Relaxed structures: SnSSe

Sheets with different numbers of (100) layers were taken from layered SnSSe, stacked as in the bulk. Indices refer to the conventional cell of the ordered crystal (C2/m). On the hexagonal axes of the simpler crystal in which S and Se aren't told apart, (100) is of the type {0001}. Each sheet stands free in vacuum, and its atoms and in-plane lattice relaxed.

A sheet of SnSSe (C2/m), 3 layers, relaxed in PBE+D3(BJ) (VASP):
18
Lattice="6.4838 0 0 0 3.7541 0 0 0 28.081" pbc="T T F"
Se 5.388 1.877 6.467
S 2.153 0 6.638
Sn 0.013 0 8.088
Sn 3.211 1.877 8.098
S 1.068 1.877 9.549
Se 4.324 0 9.715
Se 2.108 0 12.415
S 5.372 1.877 12.588
Sn 3.225 1.877 14.027
Sn 6.423 0 14.054
S 4.276 0 15.493
Se 1.057 1.877 15.666
Se 5.324 1.877 18.366
S 2.096 0 18.532
Sn 6.436 0 19.983
Sn 3.151 1.877 19.993
S 1.011 1.877 21.443
Se 4.259 0 21.614
